Relaxed structures from a DFT study of Pt on Zn's site in ZnO (P63mc)

They can include metastable forms and reference structures, such as a clean host or a free molecule. Learned potentials proposed many of the starting structures, and made any amorphous part.

A periodic cell (O36PtZn35, charge +1, atomic moments summing to 0.9 μB), relaxed in r2SCAN:
72
Lattice="9.7064 0 0 4.8532 8.406 0 0 0 10.4233" pbc="T T T"
Zn 3.273 1.812 0.02
Zn 11.274 4.765 0.023
Zn 12.963 7.525 -0.001
Zn 7.867 4.749 0.085
Zn 6.415 7.269 0.085
O 9.819 1.952 1.781
O 3.255 1.862 1.981
O 6.51 1.883 1.966
O 4.806 4.664 1.953
O 8.041 4.686 2.03
O 11.314 4.714 1.982
O 6.447 7.454 2.029
O 9.703 7.487 1.962
O 12.957 7.527 1.969
Zn 8.162 0.995 2.543
Zn 1.644 0.923 2.598
Zn 4.89 0.94 2.605
Zn 3.198 3.729 2.614
Zn 6.41 3.741 2.623
Zn 9.692 3.791 2.598
Zn 4.815 6.516 2.619
Zn 8.102 6.565 2.631
Zn 11.332 6.588 2.607
O 8.158 1.002 4.537
O 1.605 0.96 4.574
O 4.874 0.953 4.578
O 3.205 3.746 4.584
O 6.438 3.752 4.585
O 9.698 3.751 4.573
O 4.831 6.543 4.583
O 8.097 6.567 4.594
O 11.334 6.584 4.579
Zn 3.253 1.878 5.196
Zn 6.498 1.884 5.189
Zn 4.822 4.681 5.217
Zn 8.057 4.691 5.181
Zn 11.315 4.719 5.196
Zn 6.456 7.476 5.181
Zn 9.713 7.498 5.225
Zn 12.95 7.532 5.189
Zn 9.745 1.917 5.276
O 3.233 1.857 7.181
O 6.486 1.876 7.17
O 4.79 4.658 7.191
O 8.02 4.686 7.155
O 11.289 4.713 7.182
O 6.437 7.438 7.156
O 9.688 7.481 7.2
O 12.942 7.514 7.17
O 9.771 1.925 7.327
Zn 1.684 0.851 7.796
Zn 4.868 0.946 7.805
Zn 8.089 0.955 7.793
Zn 3.172 3.727 7.791
Zn 6.418 3.744 7.802
Zn 9.646 3.863 7.793
Zn 4.821 6.524 7.804
Zn 8.065 6.542 7.812
Zn 11.327 6.583 7.811
O 1.732 0.657 9.817
O 4.897 0.95 9.784
O 8.157 1 9.777
O 3.082 3.672 9.781
O 6.365 3.744 9.78
O 9.506 4.002 9.815
O 4.789 6.481 9.781
O 8.078 6.55 9.783
O 11.342 6.604 9.789
Pt 10.048 2.082 10.128
Zn 6.503 1.895 10.418
Zn 4.713 4.617 10.406
Zn 9.685 7.484 10.411

A periodic cell (O36PtZn35, charge +1, atomic moments summing to 0.9 μB), relaxed in r2SCAN:
72
Lattice="9.7064 0 0 4.8532 8.406 0 0 0 10.4233" pbc="T T T"
Zn 3.175 1.878 0.023
Zn 11.299 4.611 0.02
Zn 8.049 4.684 0.01
Zn 6.461 7.428 0.013
Pt 9.308 1.63 0.223
O 6.596 1.885 1.922
O 13.022 7.555 1.925
O 3.346 1.896 1.978
O 4.894 4.686 1.961
O 8.136 4.7 1.975
O 11.409 4.737 1.977
O 6.525 7.489 1.978
O 9.757 7.492 1.966
O 9.963 2.011 2.115
Zn 4.95 0.949 2.585
Zn 8.209 0.991 2.643
Zn 3.279 3.752 2.626
Zn 6.514 3.765 2.586
Zn 4.906 6.548 2.588
Zn 8.141 6.56 2.625
Zn 11.392 6.596 2.589
Zn 1.798 0.913 2.659
Zn 9.781 3.893 2.661
O 1.671 0.936 4.611
O 4.875 0.95 4.555
O 8.139 0.96 4.582
O 3.253 3.745 4.601
O 6.509 3.769 4.556
O 9.733 3.776 4.614
O 11.347 6.544 4.559
O 4.901 6.551 4.558
O 8.11 6.551 4.597
Zn 6.485 1.904 5.146
Zn 12.978 7.462 5.146
Zn 9.78 1.906 5.197
Zn 4.882 4.684 5.195
Zn 9.736 7.49 5.197
Zn 3.276 1.884 5.254
Zn 8.114 4.691 5.252
Zn 11.357 4.693 5.255
Zn 6.5 7.484 5.252
O 6.401 1.882 7.116
O 12.918 7.405 7.116
O 3.184 1.846 7.234
O 9.681 1.852 7.171
O 11.282 4.636 7.234
O 4.834 4.659 7.173
O 8.09 4.653 7.231
O 6.456 7.483 7.233
O 9.699 7.468 7.176
Zn 8.027 0.898 7.549
Zn 4.824 0.922 7.806
Zn 3.223 3.727 7.816
Zn 6.448 3.727 7.796
Zn 4.833 6.522 7.794
Zn 8.083 6.535 7.808
Zn 11.299 6.518 7.804
Zn 1.558 0.939 7.868
Zn 9.681 3.682 7.866
O 7.878 0.81 9.501
O 4.775 0.927 9.791
O 3.212 3.723 9.792
O 6.454 3.731 9.779
O 4.84 6.527 9.777
O 8.08 6.534 9.79
O 11.277 6.473 9.789
O 1.487 0.945 9.893
O 9.649 3.623 9.885
Zn 6.384 1.872 10.366
Zn 4.83 4.657 10.413
Zn 12.9 7.39 10.369
Zn 9.696 7.465 10.419

A periodic cell (O36PtZn35, charge +3, net moment 1 μB), relaxed in HSE06:
72
Lattice="9.7064 0 0 4.8532 8.406 0 0 0 10.4233" pbc="T T T"
Zn 8.053 4.74 0.041
Zn 6.508 7.398 0.043
Zn 9.725 7.479 0.002
Zn 6.329 1.937 0.073
Zn 3.37 1.987 0.074
Zn 11.504 4.726 0.076
Zn 12.938 7.293 0.077
O 9.651 1.844 1.705
O 4.882 4.681 1.944
O 3.248 1.896 2
O 6.439 1.883 2
O 8.096 4.68 1.972
O 11.361 4.664 2.002
O 12.944 7.43 2.003
O 6.482 7.474 1.972
O 9.712 7.473 1.964
Zn 1.643 0.931 2.51
Zn 8.015 0.887 2.534
Zn 9.719 3.765 2.513
Zn 4.837 0.909 2.645
Zn 3.29 3.763 2.646
Zn 6.474 3.755 2.633
Zn 4.875 6.522 2.634
Zn 8.108 6.55 2.634
Zn 11.297 6.534 2.645
O 1.611 0.943 4.522
O 8.074 0.923 4.542
O 9.713 3.728 4.524
O 4.844 0.927 4.601
O 3.259 3.746 4.601
O 6.488 3.743 4.592
O 4.87 6.543 4.592
O 8.096 6.543 4.596
O 11.315 6.533 4.601
Zn 9.689 1.86 4.8
Zn 3.241 1.883 5.182
Zn 6.446 1.883 5.179
Zn 4.877 4.679 5.222
Zn 8.094 4.681 5.19
Zn 11.345 4.667 5.181
Zn 12.945 7.439 5.178
Zn 6.482 7.471 5.19
Zn 9.71 7.473 5.226
O 3.205 1.881 7.175
O 6.45 1.873 7.172
O 11.329 4.637 7.172
O 4.88 4.679 7.199
O 8.116 4.656 7.188
O 12.942 7.443 7.17
O 6.47 7.503 7.189
O 9.711 7.472 7.203
Zn 7.929 0.835 7.744
Zn 1.684 0.91 7.774
Zn 4.825 0.933 7.777
Zn 6.482 3.737 7.79
Zn 3.267 3.75 7.785
Zn 9.724 3.817 7.775
Zn 4.863 6.537 7.79
Zn 8.092 6.541 7.774
Zn 11.313 6.512 7.778
O 9.627 1.83 8.077
O 4.833 0.94 9.772
O 6.547 3.726 9.78
O 3.312 3.774 9.771
O 11.322 6.515 9.771
O 4.887 6.588 9.779
O 8.107 6.55 9.766
O 7.981 0.849 9.917
O 1.639 1.085 9.92
O 9.86 3.697 9.913
Pt 9.603 1.815 10.098
Zn 4.935 4.705 10.403

A periodic cell (O36PtZn35, charge +2, net moment 2 μB), relaxed in HSE06:
72
Lattice="9.7064 0 0 4.8532 8.406 0 0 0 10.4233" pbc="T T T"
Zn 3.332 1.902 0.048
Zn 6.389 1.911 0.043
Zn 11.401 4.732 0.046
Zn 12.938 7.377 0.043
Zn 7.976 4.731 0.055
Zn 6.471 7.339 0.055
O 9.734 1.881 1.74
O 3.261 1.876 1.994
O 6.465 1.881 1.992
O 4.85 4.666 1.952
O 8.066 4.679 2
O 11.345 4.684 1.993
O 6.47 7.444 2
O 9.711 7.472 1.963
O 12.952 7.456 1.992
Zn 1.661 0.908 2.513
Zn 8.075 0.923 2.499
Zn 9.707 3.781 2.513
Zn 4.865 0.914 2.63
Zn 3.251 3.743 2.626
Zn 6.446 3.745 2.63
Zn 4.851 6.508 2.63
Zn 8.111 6.548 2.633
Zn 11.315 6.553 2.629
O 1.628 0.935 4.532
O 8.111 0.945 4.521
O 9.714 3.742 4.532
O 4.87 0.931 4.595
O 3.241 3.738 4.591
O 6.473 3.741 4.594
O 4.86 6.536 4.594
O 8.106 6.546 4.597
O 11.331 6.551 4.594
Zn 9.726 1.877 4.813
Zn 3.262 1.876 5.183
Zn 6.481 1.877 5.183
Zn 4.856 4.671 5.222
Zn 8.082 4.681 5.183
Zn 11.345 4.687 5.184
Zn 6.479 7.459 5.183
Zn 9.718 7.477 5.223
Zn 12.955 7.473 5.183
O 3.237 1.865 7.169
O 6.498 1.869 7.168
O 4.849 4.665 7.197
O 8.088 4.662 7.169
O 11.325 4.668 7.169
O 6.467 7.47 7.169
O 9.711 7.471 7.198
O 12.958 7.49 7.168
Zn 1.737 0.862 7.814
Zn 4.87 0.936 7.787
Zn 8.008 0.884 7.833
Zn 3.235 3.732 7.8
Zn 6.464 3.736 7.799
Zn 9.706 3.869 7.814
Zn 4.853 6.528 7.798
Zn 8.092 6.536 7.792
Zn 11.336 6.545 7.787
O 9.741 1.883 8.095
O 4.859 0.93 9.769
O 3.212 3.72 9.781
O 6.462 3.732 9.78
O 4.848 6.531 9.78
O 8.094 6.538 9.772
O 11.324 6.541 9.769
O 1.721 0.843 9.889
O 7.994 0.879 9.88
O 9.679 3.865 9.888
Pt 9.746 1.883 10.124
Zn 4.834 4.658 10.405
Zn 9.708 7.471 10.413

A periodic cell (O36PtZn35, charge +1, net moment 1 μB), relaxed in HSE06:
72
Lattice="9.7064 0 0 4.8532 8.406 0 0 0 10.4233" pbc="T T T"
Zn 3.257 1.808 0.011
Zn 6.452 1.881 0.01
Zn 11.288 4.721 0.013
Zn 12.947 7.445 0.011
Zn 7.875 4.731 0.081
Zn 6.414 7.256 0.081
O 9.826 1.939 1.751
O 3.276 1.857 1.978
O 6.494 1.88 1.981
O 4.823 4.65 1.961
O 8.037 4.684 2.033
O 11.338 4.71 1.979
O 6.456 7.418 2.033
O 9.712 7.474 1.959
O 12.967 7.483 1.981
Zn 8.157 0.972 2.428
Zn 1.666 0.898 2.499
Zn 9.702 3.798 2.502
Zn 4.893 0.923 2.609
Zn 3.213 3.721 2.605
Zn 6.423 3.732 2.631
Zn 4.827 6.494 2.632
Zn 8.116 6.554 2.635
Zn 11.336 6.578 2.609
O 1.644 0.931 4.534
O 8.143 0.965 4.485
O 9.718 3.764 4.535
O 4.893 0.939 4.584
O 3.224 3.729 4.579
O 6.462 3.739 4.598
O 4.851 6.526 4.598
O 8.117 6.556 4.598
O 11.348 6.572 4.583
Zn 9.755 1.898 4.816
Zn 3.276 1.867 5.187
Zn 6.515 1.87 5.184
Zn 4.839 4.661 5.223
Zn 8.075 4.686 5.175
Zn 11.345 4.708 5.187
Zn 6.476 7.454 5.174
Zn 9.727 7.485 5.225
Zn 12.966 7.51 5.184
O 8.06 4.679 7.149
O 6.463 7.443 7.148
O 3.27 1.848 7.167
O 6.55 1.866 7.167
O 4.822 4.649 7.194
O 11.328 4.711 7.167
O 9.715 7.476 7.197
O 12.982 7.54 7.166
Zn 1.777 0.82 7.848
Zn 4.915 0.944 7.798
Zn 3.201 3.715 7.804
Zn 6.455 3.737 7.803
Zn 9.689 3.935 7.846
Zn 4.847 6.52 7.802
Zn 8.09 6.54 7.812
Zn 11.365 6.588 7.799
Zn 8.116 0.949 7.89
O 9.866 1.962 8.046
O 4.868 0.927 9.772
O 3.119 3.667 9.784
O 6.379 3.724 9.778
O 4.798 6.459 9.776
O 8.073 6.531 9.779
O 11.326 6.556 9.772
O 1.724 0.645 9.871
O 8.057 0.913 9.869
O 9.514 3.98 9.869
Pt 9.955 2.018 10.087
Zn 4.739 4.6 10.41
Zn 9.689 7.462 10.4

A periodic cell (O36PtZn35, net moment 2 μB), relaxed in HSE06:
72
Lattice="9.7064 0 0 4.8532 8.406 0 0 0 10.4233" pbc="T T T"
Zn 3.192 1.879 0.01
Zn 11.315 4.624 0.01
Zn 8.084 4.658 0.003
Zn 6.46 7.471 0.003
Pt 9.336 1.653 0.166
O 3.31 1.894 1.98
O 6.533 1.878 1.958
O 4.886 4.686 1.973
O 8.122 4.693 1.982
O 11.387 4.718 1.981
O 6.51 7.485 1.981
O 9.733 7.484 1.97
O 12.985 7.516 1.958
O 9.89 1.972 2.175
Zn 1.746 0.922 2.648
Zn 4.909 0.941 2.592
Zn 8.173 0.979 2.612
Zn 3.268 3.752 2.62
Zn 6.505 3.754 2.59
Zn 9.763 3.849 2.649
Zn 4.889 6.553 2.59
Zn 8.119 6.553 2.62
Zn 11.362 6.578 2.592
O 1.669 0.93 4.617
O 4.871 0.938 4.566
O 8.119 0.95 4.582
O 3.258 3.747 4.598
O 6.495 3.761 4.565
O 9.731 3.78 4.618
O 4.888 6.544 4.565
O 8.11 6.548 4.597
O 11.338 6.549 4.566
Zn 3.273 1.881 5.236
Zn 6.478 1.892 5.155
Zn 9.761 1.898 5.168
Zn 4.879 4.683 5.208
Zn 8.105 4.685 5.234
Zn 11.356 4.694 5.236
Zn 6.494 7.476 5.234
Zn 9.729 7.483 5.214
Zn 12.968 7.464 5.155
O 6.421 1.887 7.123
O 9.699 1.862 7.147
O 12.936 7.415 7.123
O 3.216 1.863 7.208
O 4.853 4.667 7.185
O 8.094 4.662 7.21
O 11.313 4.652 7.208
O 6.469 7.476 7.21
O 9.706 7.469 7.191
Zn 8.054 0.911 7.593
Zn 1.584 0.945 7.847
Zn 4.843 0.932 7.817
Zn 3.236 3.734 7.82
Zn 6.467 3.728 7.807
Zn 9.702 3.698 7.847
Zn 4.847 6.534 7.807
Zn 8.088 6.535 7.827
Zn 11.32 6.526 7.817
O 7.833 0.782 9.52
O 1.585 0.939 9.827
O 4.797 0.926 9.795
O 3.241 3.737 9.797
O 6.464 3.728 9.788
O 9.696 3.703 9.827
O 4.845 6.532 9.787
O 8.073 6.527 9.803
O 11.291 6.49 9.794
Zn 6.405 1.866 10.398
Zn 4.853 4.667 10.42
Zn 12.909 7.409 10.398
Zn 9.694 7.463 10.413

A periodic cell (O36PtZn35, charge -1, net moment 1 μB), relaxed in HSE06:
72
Lattice="9.7064 0 0 4.8532 8.406 0 0 0 10.4233" pbc="T T T"
Zn 3.291 1.834 0
Zn 4.804 4.646 0.018
Zn 7.964 4.706 0.059
Zn 6.45 7.333 0.061
O 3.256 1.854 1.973
O 6.458 1.866 1.954
O 4.825 4.656 1.992
O 8.04 4.678 2.018
O 11.32 4.694 1.973
O 6.455 7.425 2.017
O 9.693 7.465 1.978
O 12.932 7.464 1.953
O 9.694 1.862 2.308
Zn 1.614 0.921 2.55
Zn 4.863 0.924 2.607
Zn 8.074 0.927 2.578
Zn 3.197 3.715 2.601
Zn 6.44 3.712 2.624
Zn 9.693 3.739 2.555
Zn 4.816 6.527 2.623
Zn 8.09 6.537 2.642
Zn 11.32 6.55 2.606
O 1.663 0.897 4.562
O 4.852 0.924 4.583
O 8.02 0.897 4.575
O 3.218 3.729 4.578
O 6.444 3.727 4.597
O 9.694 3.797 4.566
O 4.829 6.524 4.595
O 8.085 6.537 4.606
O 11.315 6.543 4.583
Zn 9.697 1.865 4.978
Zn 3.23 1.856 5.199
Zn 6.463 1.86 5.229
Zn 4.829 4.66 5.22
Zn 8.073 4.662 5.208
Zn 11.309 4.674 5.204
Zn 6.456 7.466 5.203
Zn 9.701 7.47 5.226
Zn 12.928 7.473 5.229
O 9.674 1.852 6.956
O 3.237 1.854 7.175
O 6.459 1.863 7.201
O 4.819 4.653 7.194
O 8.053 4.663 7.176
O 11.31 4.677 7.18
O 6.447 7.445 7.171
O 9.69 7.463 7.203
O 12.929 7.466 7.202
Zn 1.562 0.945 7.742
Zn 9.685 3.681 7.749
Zn 4.843 0.926 7.834
Zn 8.131 0.96 7.778
Zn 3.193 3.711 7.815
Zn 6.449 3.732 7.818
Zn 4.839 6.525 7.817
Zn 8.063 6.524 7.835
Zn 11.311 6.533 7.835
O 1.875 0.642 9.729
O 9.582 4.064 9.736
O 4.935 0.94 9.805
O 8.218 1.011 9.751
O 3.209 3.72 9.794
O 6.417 3.737 9.796
O 4.829 6.497 9.795
O 8.101 6.534 9.803
O 11.369 6.597 9.806
Pt 10.25 2.155 9.906
Zn 6.582 1.867 10.398
Zn 11.315 4.724 10.422
Zn 9.709 7.473 10.413
Zn 12.993 7.57 10.396

A periodic cell (O36PtZn35, charge -2), relaxed in HSE06:
72
Lattice="9.7064 0 0 4.8532 8.406 0 0 0 10.4233" pbc="T T T"
Zn 4.905 4.699 0.048
Zn 7.988 4.686 0.07
Zn 6.44 7.366 0.069
O 3.264 1.874 1.98
O 6.441 1.873 1.963
O 4.862 4.677 2.024
O 8.052 4.681 2.033
O 11.34 4.692 1.982
O 6.46 7.438 2.031
O 12.929 7.446 1.962
O 9.688 7.462 1.976
O 9.681 1.856 2.357
Zn 1.621 0.944 2.525
Zn 8.056 0.916 2.542
Zn 9.714 3.738 2.535
Zn 4.851 0.921 2.597
Zn 3.223 3.731 2.596
Zn 6.462 3.707 2.64
Zn 4.823 6.547 2.638
Zn 8.089 6.541 2.647
Zn 11.311 6.543 2.598
O 1.666 0.902 4.55
O 8.001 0.886 4.549
O 4.848 0.916 4.575
O 3.234 3.739 4.574
O 6.456 3.726 4.607
O 9.7 3.799 4.556
O 4.835 6.534 4.605
O 8.084 6.537 4.612
O 11.305 6.543 4.578
Zn 9.683 1.856 4.953
Zn 3.231 1.862 5.191
Zn 6.459 1.852 5.229
Zn 4.842 4.667 5.227
Zn 8.088 4.66 5.22
Zn 11.315 4.672 5.198
Zn 6.46 7.482 5.213
Zn 9.699 7.47 5.24
Zn 12.92 7.474 5.229
O 9.637 1.828 6.931
O 3.241 1.862 7.15
O 6.435 1.863 7.186
O 4.84 4.662 7.187
O 8.067 4.659 7.179
O 11.32 4.674 7.159
O 12.92 7.442 7.186
O 6.452 7.456 7.172
O 9.684 7.459 7.213
Zn 8.115 0.948 7.811
Zn 1.549 0.978 7.76
Zn 9.709 3.65 7.767
Zn 3.2 3.712 7.833
Zn 6.46 3.724 7.824
Zn 4.839 6.534 7.822
Zn 4.827 0.929 7.853
Zn 8.054 6.519 7.852
Zn 11.307 6.517 7.854
O 1.886 0.628 9.709
O 7.97 0.863 9.714
O 9.581 4.089 9.724
O 4.847 0.937 9.815
O 6.452 3.727 9.798
O 3.372 3.816 9.777
O 4.837 6.525 9.796
O 8.073 6.519 9.817
O 11.321 6.525 9.816
Pt 10.419 2.262 9.885
Zn 6.505 1.847 10.391
Zn 3.229 1.929 10.399
Zn 11.371 4.627 10.401
Zn 9.691 7.464 10.397
Zn 12.94 7.507 10.39

A periodic cell (O36PtZn35, charge +4), relaxed in HSE06:
72
Lattice="9.7064 0 0 4.8532 8.406 0 0 0 10.4233" pbc="T T T"
Zn 9.71 7.471 0.009
Zn 3.402 1.96 0.082
Zn 6.315 1.958 0.083
Zn 7.935 4.77 0.082
Zn 11.492 4.764 0.082
Zn 6.485 7.283 0.083
Zn 12.94 7.289 0.082
O 9.709 1.866 1.692
O 4.86 4.673 1.93
O 3.258 1.883 1.991
O 6.457 1.883 1.992
O 8.075 4.679 1.988
O 11.35 4.676 1.99
O 6.475 7.453 1.988
O 9.712 7.472 1.963
O 12.948 7.45 1.991
Zn 1.682 0.901 2.539
Zn 8.027 0.897 2.544
Zn 9.711 3.804 2.537
Zn 3.271 3.755 2.646
Zn 6.446 3.754 2.646
Zn 4.858 6.506 2.645
Zn 4.856 0.904 2.653
Zn 11.303 6.55 2.652
Zn 8.119 6.552 2.654
O 1.624 0.935 4.537
O 8.096 0.936 4.541
O 9.712 3.737 4.536
O 4.861 0.928 4.603
O 3.248 3.742 4.595
O 6.475 3.743 4.595
O 4.862 6.536 4.594
O 8.103 6.544 4.604
O 11.325 6.543 4.603
Zn 9.714 1.87 4.788
Zn 3.262 1.884 5.176
Zn 6.458 1.885 5.177
Zn 4.861 4.674 5.223
Zn 8.077 4.683 5.179
Zn 11.351 4.681 5.177
Zn 12.951 7.45 5.177
Zn 6.478 7.452 5.179
Zn 9.715 7.475 5.228
O 3.228 1.874 7.176
O 6.483 1.874 7.178
O 4.858 4.67 7.201
O 8.094 4.655 7.181
O 11.327 4.653 7.177
O 6.465 7.478 7.181
O 9.712 7.471 7.205
O 12.956 7.474 7.178
Zn 1.711 0.883 7.689
Zn 8.001 0.88 7.684
Zn 9.711 3.832 7.691
Zn 4.855 0.93 7.765
Zn 3.252 3.742 7.777
Zn 6.463 3.741 7.777
Zn 4.857 6.524 7.778
Zn 8.097 6.537 7.767
Zn 11.324 6.535 7.765
O 9.707 1.859 8.084
O 4.857 0.932 9.768
O 3.232 3.73 9.772
O 6.496 3.728 9.772
O 8.101 6.54 9.764
O 11.325 6.537 9.767
O 4.859 6.565 9.773
O 1.591 0.988 9.956
O 8.115 0.954 9.954
O 9.737 3.678 9.951
Pt 9.692 1.866 10.107
Zn 4.862 4.675 10.394

A periodic cell (O36PtZn35, charge +2), relaxed in HSE06:
72
Lattice="9.7064 0 0 4.8532 8.406 0 0 0 10.4233" pbc="T T T"
Zn 3.241 1.788 0.008
Zn 6.481 1.835 0.014
Zn 7.912 4.781 0.084
Zn 11.415 4.763 0.055
Zn 6.402 7.282 0.073
Zn 13.018 7.33 0.059
O 9.743 1.977 1.723
O 3.246 1.842 1.961
O 6.492 1.851 1.963
O 4.842 4.618 1.955
O 8.038 4.702 2.022
O 11.357 4.706 1.998
O 6.441 7.433 2.019
O 9.712 7.468 1.966
O 12.979 7.457 2.002
Zn 1.621 0.912 2.485
Zn 8.126 0.935 2.481
Zn 9.7 3.835 2.523
Zn 4.869 0.92 2.614
Zn 3.233 3.703 2.618
Zn 6.447 3.71 2.629
Zn 4.848 6.458 2.644
Zn 8.099 6.575 2.643
Zn 11.33 6.577 2.635
O 1.616 0.94 4.513
O 8.128 0.952 4.511
O 9.711 3.78 4.544
O 4.872 0.941 4.588
O 3.229 3.717 4.587
O 6.474 3.722 4.593
O 4.856 6.508 4.605
O 8.1 6.568 4.604
O 11.34 6.57 4.599
Zn 9.731 1.913 4.808
Zn 3.248 1.856 5.193
Zn 6.493 1.861 5.195
Zn 4.85 4.64 5.222
Zn 8.062 4.701 5.178
Zn 11.357 4.704 5.184
Zn 6.461 7.47 5.179
Zn 9.719 7.485 5.228
Zn 12.971 7.484 5.185
O 3.222 1.836 7.186
O 6.531 1.846 7.192
O 4.84 4.623 7.196
O 8.05 4.708 7.161
O 11.35 4.715 7.171
O 6.436 7.482 7.161
O 9.714 7.474 7.204
O 12.992 7.514 7.175
Zn 1.691 0.863 7.84
Zn 4.877 0.937 7.79
Zn 8.093 0.912 7.827
Zn 3.215 3.711 7.798
Zn 6.471 3.725 7.8
Zn 9.696 3.991 7.795
Zn 4.855 6.489 7.795
Zn 8.069 6.577 7.795
Zn 11.361 6.589 7.791
O 9.762 2.018 8.061
O 4.877 0.924 9.778
O 3.151 3.639 9.783
O 6.488 3.669 9.783
O 4.842 6.379 9.77
O 8.07 6.575 9.774
O 11.361 6.577 9.778
O 1.53 0.727 9.897
O 8.259 0.83 9.906
O 9.622 4.004 9.895
Pt 9.778 2.077 10.081
Zn 4.814 4.522 10.409
Zn 9.708 7.455 10.419

A periodic cell (O36PtZn35), relaxed in HSE06:
72
Lattice="9.7064 0 0 4.8532 8.406 0 0 0 10.4233" pbc="T T T"
Zn 3.154 1.902 0.033
Zn 12.943 7.435 0.011
Zn 6.414 7.462 0.039
Pt 9.314 1.437 0.296
O 6.632 1.842 1.905
O 3.348 1.872 1.989
O 4.904 4.65 1.972
O 8.135 4.679 1.97
O 11.401 4.692 1.969
O 6.52 7.456 2.007
O 9.742 7.479 1.968
O 12.983 7.45 2.011
O 9.95 1.904 2.134
Zn 4.967 0.935 2.574
Zn 3.276 3.737 2.618
Zn 6.532 3.723 2.563
Zn 9.775 3.801 2.58
Zn 4.905 6.512 2.61
Zn 8.139 6.531 2.618
Zn 11.347 6.539 2.597
Zn 1.805 0.881 2.68
Zn 8.214 0.897 2.661
O 6.499 3.744 4.538
O 1.681 0.922 4.636
O 4.879 0.941 4.553
O 8.13 0.94 4.606
O 3.262 3.73 4.595
O 9.733 3.765 4.562
O 4.9 6.532 4.585
O 11.332 6.544 4.569
O 8.11 6.554 4.594
Zn 6.482 1.891 5.163
Zn 9.776 1.906 5.173
Zn 4.886 4.663 5.206
Zn 8.114 4.679 5.197
Zn 11.35 4.681 5.214
Zn 12.969 7.439 5.166
Zn 9.73 7.484 5.217
Zn 3.281 1.874 5.257
Zn 6.498 7.469 5.264
O 6.398 1.897 7.127
O 9.689 1.902 7.143
O 12.934 7.437 7.127
O 3.182 1.861 7.24
O 4.841 4.668 7.179
O 8.062 4.694 7.162
O 11.32 4.681 7.174
O 6.45 7.511 7.243
O 9.698 7.481 7.194
Zn 8.051 0.938 7.567
Zn 4.822 0.937 7.819
Zn 3.216 3.749 7.816
Zn 6.467 3.749 7.799
Zn 9.686 3.753 7.842
Zn 4.834 6.534 7.808
Zn 8.076 6.545 7.828
Zn 11.318 6.539 7.824
Zn 1.534 0.974 7.873
O 7.887 0.834 9.495
O 9.685 3.924 9.74
O 4.762 0.953 9.802
O 3.219 3.737 9.793
O 6.455 3.745 9.779
O 4.838 6.51 9.783
O 8.034 6.602 9.802
O 11.319 6.567 9.799
O 1.439 0.988 9.926
Zn 6.403 1.879 10.335
Zn 4.836 4.654 10.418
Zn 8.084 4.697 10.402
Zn 11.294 4.673 10.407
Zn 9.688 7.47 10.408

A periodic cell (O36PtZn35, charge +1, net moment 3 μB), relaxed in HSE06:
72
Lattice="9.7064 0 0 4.8532 8.406 0 0 0 10.4233" pbc="T T T"
Zn 3.283 1.896 0.015
Zn 6.412 1.893 0.014
Zn 8.059 4.705 0.012
Zn 11.373 4.695 0.015
Zn 6.488 7.425 0.012
Zn 12.934 7.405 0.014
Zn 9.711 7.474 -0.001
O 3.24 1.871 1.978
O 6.482 1.869 1.976
O 4.863 4.673 1.965
O 8.1 4.669 1.976
O 11.331 4.667 1.978
O 6.478 7.477 1.976
O 9.713 7.473 1.971
O 12.95 7.477 1.975
O 9.715 1.869 2.055
Zn 1.668 0.91 2.648
Zn 4.858 0.928 2.608
Zn 3.252 3.742 2.612
Zn 6.474 3.741 2.609
Zn 9.714 3.785 2.648
Zn 4.862 6.533 2.609
Zn 8.1 6.541 2.61
Zn 11.325 6.54 2.608
Zn 8.05 0.908 2.655
O 1.628 0.938 4.608
O 4.861 0.936 4.577
O 8.095 0.936 4.612
O 3.251 3.743 4.581
O 6.481 3.743 4.578
O 9.717 3.739 4.608
O 4.866 6.54 4.578
O 8.1 6.542 4.579
O 11.332 6.54 4.577
Zn 3.257 1.881 5.207
Zn 6.465 1.882 5.202
Zn 9.717 1.872 5.216
Zn 4.867 4.676 5.212
Zn 8.09 4.681 5.208
Zn 11.348 4.679 5.207
Zn 6.483 7.464 5.208
Zn 9.718 7.477 5.207
Zn 12.953 7.457 5.202
O 3.243 1.875 7.185
O 6.46 1.875 7.181
O 9.704 1.863 7.217
O 4.861 4.671 7.19
O 8.088 4.672 7.187
O 11.336 4.669 7.185
O 6.475 7.465 7.187
O 9.711 7.472 7.184
O 12.945 7.455 7.181
Zn 1.64 0.925 7.749
Zn 8.062 0.915 7.723
Zn 9.712 3.754 7.749
Zn 4.852 0.929 7.804
Zn 3.246 3.74 7.807
Zn 6.472 3.738 7.807
Zn 4.858 6.534 7.807
Zn 8.096 6.539 7.803
Zn 11.321 6.534 7.804
O 7.992 0.876 9.749
O 1.69 0.903 9.767
O 4.848 0.93 9.787
O 3.245 3.74 9.791
O 6.483 3.736 9.792
O 9.717 3.81 9.766
O 4.861 6.547 9.792
O 8.1 6.543 9.784
O 11.319 6.533 9.786
Pt 9.67 1.844 10.398
Zn 4.865 4.676 10.416
